Relaxed structures: TiMo3SSe7

Hydrostatic pressure was applied to TiMo3SSe7. The atoms and the lattice relaxed at each pressure.

TiMo3SSe7 (Cm), relaxed in r2SCAN+D3(BJ) (VASP):
{"group": "Cm", "cell": {"a": 26.162, "b": 3.317, "c": 5.784, "beta": 102.76}, "sites": [["Mo", "2a", 0.1258, 0.5, 0.9597], ["Mo", "2a", 0.1259, 0, 0.4601], ["Mo", "2a", 0.3729, 0.5, 0.5281], ["S", "2a", 0.3139, 0.5, 0.145], ["Se", "2a", 0.0612, 0, 0.7282], ["Se", "2a", 0.0614, 0.5, 0.2283], ["Se", "2a", 0.1903, 0.5, 0.3568], ["Se", "2a", 0.1904, 0, 0.8576], ["Se", "2a", 0.3097, 0, 0.6396], ["Se", "2a", 0.4361, 0, 0.7672], ["Se", "2a", 0.4399, 0.5, 0.2713], ["Ti", "2a", 0.3724, 0, 0.0582]]}

TiMo3SSe7 (Cm), relaxed in rev-vdW-DF2 (VASP):
{"group": "Cm", "cell": {"a": 26.15, "b": 3.316, "c": 5.779, "beta": 102.73}, "sites": [["Mo", "2a", 0.1258, 0.5, 0.9598], ["Mo", "2a", 0.1259, 0, 0.4603], ["Mo", "2a", 0.3731, 0.5, 0.5295], ["S", "2a", 0.3134, 0.5, 0.1445], ["Se", "2a", 0.0604, 0, 0.7277], ["Se", "2a", 0.0606, 0.5, 0.2279], ["Se", "2a", 0.1911, 0.5, 0.3576], ["Se", "2a", 0.1912, 0, 0.8586], ["Se", "2a", 0.3089, 0, 0.6386], ["Se", "2a", 0.437, 0, 0.7689], ["Se", "2a", 0.4405, 0.5, 0.2715], ["Ti", "2a", 0.3722, 0, 0.0552]]}

TiMo3SSe7 (Cm), at 1 GPa, relaxed in r2SCAN+D3(BJ) (VASP):
{"group": "Cm", "cell": {"a": 25.791, "b": 3.306, "c": 5.764, "beta": 102.9}, "sites": [["Mo", "2a", 0.1258, 0.5, 0.9595], ["Mo", "2a", 0.1258, 0, 0.46], ["Mo", "2a", 0.373, 0.5, 0.5281], ["S", "2a", 0.3129, 0.5, 0.1441], ["Se", "2a", 0.0602, 0, 0.7272], ["Se", "2a", 0.0604, 0.5, 0.2272], ["Se", "2a", 0.1913, 0.5, 0.3577], ["Se", "2a", 0.1914, 0, 0.8586], ["Se", "2a", 0.3089, 0, 0.6391], ["Se", "2a", 0.437, 0, 0.7685], ["Se", "2a", 0.4409, 0.5, 0.272], ["Ti", "2a", 0.3724, 0, 0.0581]]}

TiMo3SSe7 (Cm), at 1 GPa, relaxed in rev-vdW-DF2 (VASP):
{"group": "Cm", "cell": {"a": 25.755, "b": 3.304, "c": 5.758, "beta": 102.88}, "sites": [["Mo", "2a", 0.1257, 0.5, 0.9597], ["Mo", "2a", 0.1258, 0, 0.4604], ["Mo", "2a", 0.3732, 0.5, 0.5293], ["S", "2a", 0.3125, 0.5, 0.1434], ["Se", "2a", 0.0592, 0, 0.7266], ["Se", "2a", 0.0594, 0.5, 0.2268], ["Se", "2a", 0.1921, 0.5, 0.3586], ["Se", "2a", 0.1922, 0, 0.8598], ["Se", "2a", 0.308, 0, 0.6379], ["Se", "2a", 0.438, 0, 0.7702], ["Se", "2a", 0.4416, 0.5, 0.2722], ["Ti", "2a", 0.3722, 0, 0.0552]]}

TiMo3SSe7 (Cm), at 2 GPa, relaxed in r2SCAN+D3(BJ) (VASP):
{"group": "Cm", "cell": {"a": 25.503, "b": 3.296, "c": 5.745, "beta": 103.01}, "sites": [["Mo", "2a", 0.1258, 0.5, 0.9594], ["Mo", "2a", 0.1258, 0, 0.46], ["Mo", "2a", 0.3731, 0.5, 0.5282], ["S", "2a", 0.3122, 0.5, 0.1434], ["Se", "2a", 0.0593, 0, 0.7263], ["Se", "2a", 0.0596, 0.5, 0.2263], ["Se", "2a", 0.192, 0.5, 0.3583], ["Se", "2a", 0.1921, 0, 0.8593], ["Se", "2a", 0.3083, 0, 0.6387], ["Se", "2a", 0.4378, 0, 0.7696], ["Se", "2a", 0.4416, 0.5, 0.2725], ["Ti", "2a", 0.3724, 0, 0.058]]}

TiMo3SSe7 (Cm), at 2 GPa, relaxed in rev-vdW-DF2 (VASP):
{"group": "Cm", "cell": {"a": 25.455, "b": 3.294, "c": 5.739, "beta": 102.99}, "sites": [["Mo", "2a", 0.1267, 0, 0.4708], ["Mo", "2a", 0.3743, 0.5, 0.5396], ["Mo", "2a", 0.3743, 0, 0.0404], ["S", "2a", 0.1883, 0, 0.8575], ["Se", "2a", 0.0576, 0, 0.7273], ["Se", "2a", 0.0612, 0.5, 0.2287], ["Se", "2a", 0.1926, 0.5, 0.3625], ["Se", "2a", 0.307, 0.5, 0.1393], ["Se", "2a", 0.3071, 0, 0.6406], ["Se", "2a", 0.4414, 0, 0.7741], ["Se", "2a", 0.4417, 0.5, 0.2743], ["Ti", "2a", 0.1277, 0.5, 0.9448]]}

TiMo3SSe7 (Cm), at 4 GPa, relaxed in r2SCAN+D3(BJ) (VASP):
{"group": "Cm", "cell": {"a": 25.051, "b": 3.276, "c": 5.71, "beta": 103.16}, "sites": [["Mo", "2a", 0.1257, 0.5, 0.9594], ["Mo", "2a", 0.1257, 0, 0.4601], ["Mo", "2a", 0.3732, 0.5, 0.5281], ["S", "2a", 0.311, 0.5, 0.142], ["Se", "2a", 0.058, 0, 0.7251], ["Se", "2a", 0.0583, 0.5, 0.2251], ["Se", "2a", 0.1932, 0.5, 0.3596], ["Se", "2a", 0.1934, 0, 0.8608], ["Se", "2a", 0.3073, 0, 0.6379], ["Se", "2a", 0.439, 0, 0.7712], ["Se", "2a", 0.4428, 0.5, 0.2731], ["Ti", "2a", 0.3725, 0, 0.0575]]}

TiMo3SSe7 (Cm), at 4 GPa, relaxed in rev-vdW-DF2 (VASP):
{"group": "Cm", "cell": {"a": 25.027, "b": 3.274, "c": 5.702, "beta": 103.13}, "sites": [["Mo", "2a", 0.1256, 0.5, 0.9595], ["Mo", "2a", 0.1257, 0, 0.4604], ["Mo", "2a", 0.3733, 0.5, 0.5291], ["S", "2a", 0.3105, 0.5, 0.1413], ["Se", "2a", 0.0569, 0, 0.7244], ["Se", "2a", 0.0573, 0.5, 0.2246], ["Se", "2a", 0.1941, 0.5, 0.3605], ["Se", "2a", 0.1943, 0, 0.862], ["Se", "2a", 0.3064, 0, 0.6369], ["Se", "2a", 0.44, 0, 0.7729], ["Se", "2a", 0.4435, 0.5, 0.2733], ["Ti", "2a", 0.3723, 0, 0.055]]}
